Relaxed structures: MgYSn2

In MgYSn2, every Mg atom was replaced by Li, Al or Zn. Each began in the structure of MgYSn2, and the atoms and the lattice relaxed within its symmetry.

MgYSn2 (I4/mmm), relaxed in r2SCAN+D3(BJ)+SOC:
{"group": "I4/mmm", "cell": {"a": 4.529, "c": 9.372}, "sites": [["Mg", "2b", 0, 0, 0.5], ["Sn", "4d", 0, 0.5, 0.25], ["Y", "2a", 0, 0, 0]]}

MgYSn2 (I4/mmm), relaxed in HISS:
{"group": "I4/mmm", "cell": {"a": 4.568, "c": 9.365}, "sites": [["Mg", "2b", 0, 0, 0.5], ["Sn", "4d", 0, 0.5, 0.25], ["Y", "2a", 0, 0, 0]]}

MgYSn2 (I4/mmm), relaxed in HSE06:
{"group": "I4/mmm", "cell": {"a": 4.572, "c": 9.394}, "sites": [["Mg", "2b", 0, 0, 0.5], ["Sn", "4d", 0, 0.5, 0.25], ["Y", "2a", 0, 0, 0]]}

LiYSn2 (I4/mmm), relaxed in PBEsol:
{"group": "I4/mmm", "cell": {"a": 4.556, "c": 8.932}, "sites": [["Li", "2b", 0, 0, 0.5], ["Sn", "4d", 0, 0.5, 0.25], ["Y", "2a", 0, 0, 0]]}

LiYSn2 (I4/mmm), relaxed in r2SCAN+D3(BJ)+SOC:
{"group": "I4/mmm", "cell": {"a": 4.589, "c": 8.923}, "sites": [["Li", "2b", 0, 0, 0.5], ["Sn", "4d", 0, 0.5, 0.25], ["Y", "2a", 0, 0, 0]]}

LiYSn2 (I4/mmm), relaxed in HSE06:
{"group": "I4/mmm", "cell": {"a": 4.61, "c": 9.0}, "sites": [["Li", "2b", 0, 0, 0.5], ["Sn", "4d", 0, 0.5, 0.25], ["Y", "2a", 0, 0, 0]]}

AlYSn2 (I4/mmm), relaxed in PBEsol:
{"group": "I4/mmm", "cell": {"a": 4.394, "c": 9.493}, "sites": [["Al", "2b", 0, 0, 0.5], ["Sn", "4d", 0, 0.5, 0.25], ["Y", "2a", 0, 0, 0]]}

AlYSn2 (I4/mmm), relaxed in r2SCAN+D3(BJ)+SOC:
{"group": "I4/mmm", "cell": {"a": 4.401, "c": 9.541}, "sites": [["Al", "2b", 0, 0, 0.5], ["Sn", "4d", 0, 0.5, 0.25], ["Y", "2a", 0, 0, 0]]}

AlYSn2 (I4/mmm), relaxed in HISS:
{"group": "I4/mmm", "cell": {"a": 4.426, "c": 9.529}, "sites": [["Al", "2b", 0, 0, 0.5], ["Sn", "4d", 0, 0.5, 0.25], ["Y", "2a", 0, 0, 0]]}

AlYSn2 (I4/mmm), relaxed in HSE06:
{"group": "I4/mmm", "cell": {"a": 4.437, "c": 9.555}, "sites": [["Al", "2b", 0, 0, 0.5], ["Sn", "4d", 0, 0.5, 0.25], ["Y", "2a", 0, 0, 0]]}

ZnYSn2 (I4/mmm), relaxed in PBEsol:
{"group": "I4/mmm", "cell": {"a": 4.308, "c": 9.681}, "sites": [["Sn", "4d", 0, 0.5, 0.25], ["Y", "2a", 0, 0, 0], ["Zn", "2b", 0, 0, 0.5]]}

ZnYSn2 (I4/mmm), relaxed in r2SCAN+D3(BJ)+SOC:
{"group": "I4/mmm", "cell": {"a": 4.317, "c": 9.742}, "sites": [["Sn", "4d", 0, 0.5, 0.25], ["Y", "2a", 0, 0, 0], ["Zn", "2b", 0, 0, 0.5]]}

ZnYSn2 (I4/mmm), relaxed in HSE06:
{"group": "I4/mmm", "cell": {"a": 4.362, "c": 9.778}, "sites": [["Sn", "4d", 0, 0.5, 0.25], ["Y", "2a", 0, 0, 0], ["Zn", "2b", 0, 0, 0.5]]}

AlYSn2 (I4/mmm), held on the lattice of MgYSn2, relaxed in r2SCAN:
{"group": "I4/mmm", "cell": {"a": 4.56, "c": 9.443}, "sites": [["Al", "2b", 0, 0, 0.5], ["Sn", "4d", 0, 0.5, 0.25], ["Y", "2a", 0, 0, 0]]}

AlYSn2 (I4/mmm), held on the lattice of MgYSn2, relaxed in PBEsol:
{"group": "I4/mmm", "cell": {"a": 4.506, "c": 9.393}, "sites": [["Al", "2b", 0, 0, 0.5], ["Sn", "4d", 0, 0.5, 0.25], ["Y", "2a", 0, 0, 0]]}

AlYSn2 (I4/mmm), held on the lattice of MgYSn2, relaxed in r2SCAN+D3(BJ)+SOC:
{"group": "I4/mmm", "cell": {"a": 4.529, "c": 9.372}, "sites": [["Al", "2b", 0, 0, 0.5], ["Sn", "4d", 0, 0.5, 0.25], ["Y", "2a", 0, 0, 0]]}

AlYSn2 (I4/mmm), held on the lattice of MgYSn2, relaxed in HSE06:
{"group": "I4/mmm", "cell": {"a": 4.572, "c": 9.394}, "sites": [["Al", "2b", 0, 0, 0.5], ["Sn", "4d", 0, 0.5, 0.25], ["Y", "2a", 0, 0, 0]]}
